Relaxed structures: Te3As4

One point defect at a time was put into Te3As4: As vacancy (6-fold site); Te vacancy (6-fold site). The perfect cell has 49 atoms. Its lattice was held, and the atoms relaxed.

Te3As4 (R-3m), relaxed in rVV10:
{"group": "R-3m", "cell": {"a": 4.092, "c": 39.868}, "sites": [["As", "6c", 0, 0, 0.151], ["As", "6c", 0, 0, 0.285], ["Te", "3a", 0, 0, 0], ["Te", "6c", 0, 0, 0.4225]]}

A neutral As vacancy (6-fold site) in Te3As4 (R-3m), 49-atom cell, relaxed in r2SCAN+D3(BJ):
{"group": "R3", "cell": {"a": 10.54, "c": 39.168}, "sites": [["As", "3a", 0, 0, 0.1504], ["As", "3a", 0, 0, 0.284], ["As", "3a", 0, 0, 0.8479], ["As", "9b", 0.032, 0.2335, 0.9566], ["As", "9b", 0.0475, 0.2373, 0.5145], ["As", "9b", 0.0482, 0.2394, 0.8177], ["As", "9b", 0.0551, 0.2428, 0.3825], ["As", "9b", 0.1348, 0.7163, 0.7166], ["As", "9b", 0.1383, 0.7126, 0.2837], ["As", "9b", 0.14, 0.7117, 0.1492], ["As", "9b", 0.141, 0.7127, 0.8481], ["Te", "3a", 0, 0, 0.4224], ["Te", "3a", 0, 0, 0.5762], ["Te", "3a", 0, 0, 0.9993], ["Te", "9b", 0.0458, 0.239, 0.0898], ["Te", "9b", 0.0472, 0.2385, 0.2442], ["Te", "9b", 0.0485, 0.2346, 0.6666], ["Te", "9b", 0.1408, 0.7118, 0.0002], ["Te", "9b", 0.1456, 0.7154, 0.5781], ["Te", "9b", 0.1512, 0.7128, 0.4207]]}

A neutral As vacancy (6-fold site) in Te3As4 (R-3m), 49-atom cell, relaxed in rVV10:
{"group": "R3", "cell": {"a": 10.825, "c": 39.868}, "sites": [["As", "3a", 0, 0, 0.152], ["As", "3a", 0, 0, 0.7168], ["As", "3a", 0, 0, 0.8494], ["As", "9b", 0.044, 0.805, 0.5173], ["As", "9b", 0.0457, 0.8041, 0.3836], ["As", "9b", 0.0463, 0.8081, 0.8182], ["As", "9b", 0.0511, 0.8013, 0.9499], ["As", "9b", 0.1312, 0.4331, 0.7104], ["As", "9b", 0.1419, 0.4271, 0.8487], ["As", "9b", 0.1435, 0.4289, 0.1521], ["As", "9b", 0.1452, 0.4237, 0.2836], ["Te", "3a", 0, 0, 0.0011], ["Te", "3a", 0, 0, 0.424], ["Te", "3a", 0, 0, 0.5773], ["Te", "9b", 0.045, 0.8076, 0.6666], ["Te", "9b", 0.0462, 0.8184, 0.2456], ["Te", "9b", 0.0494, 0.8124, 0.089], ["Te", "9b", 0.1403, 0.4279, 0.5769], ["Te", "9b", 0.1424, 0.4282, 0.4229], ["Te", "9b", 0.1471, 0.4318, 0.0001]]}

A neutral Te vacancy (6-fold site) in Te3As4 (R-3m), 49-atom cell, relaxed in r2SCAN+D3(BJ):
{"group": "R-3", "cell": {"a": 10.54, "c": 39.168}, "sites": [["As", "6c", 0, 0, 0.151], ["As", "6c", 0, 0, 0.294], ["As", "18f", 0.0449, 0.2381, 0.5154], ["As", "18f", 0.0463, 0.2262, 0.9429], ["As", "18f", 0.0478, 0.2392, 0.818], ["As", "18f", 0.0609, 0.2362, 0.3787], ["Te", "6c", 0, 0, 0.4206], ["Te", "18f", 0.0398, 0.2326, 0.2458], ["Te", "18f", 0.0503, 0.247, 0.0945], ["Te", "18f", 0.0521, 0.2444, 0.6651]]}

A neutral Te vacancy (6-fold site) in Te3As4 (R-3m), 49-atom cell, relaxed in rVV10:
{"group": "R-3", "cell": {"a": 10.825, "c": 39.868}, "sites": [["As", "6c", 0, 0, 0.1515], ["As", "6c", 0, 0, 0.2927], ["As", "18f", 0.0459, 0.8085, 0.5155], ["As", "18f", 0.0464, 0.8177, 0.9444], ["As", "18f", 0.0471, 0.8086, 0.8179], ["As", "18f", 0.0591, 0.8223, 0.3795], ["Te", "6c", 0, 0, 0.4212], ["Te", "18f", 0.0418, 0.808, 0.2455], ["Te", "18f", 0.0493, 0.8043, 0.0928], ["Te", "18f", 0.0514, 0.8081, 0.6655]]}
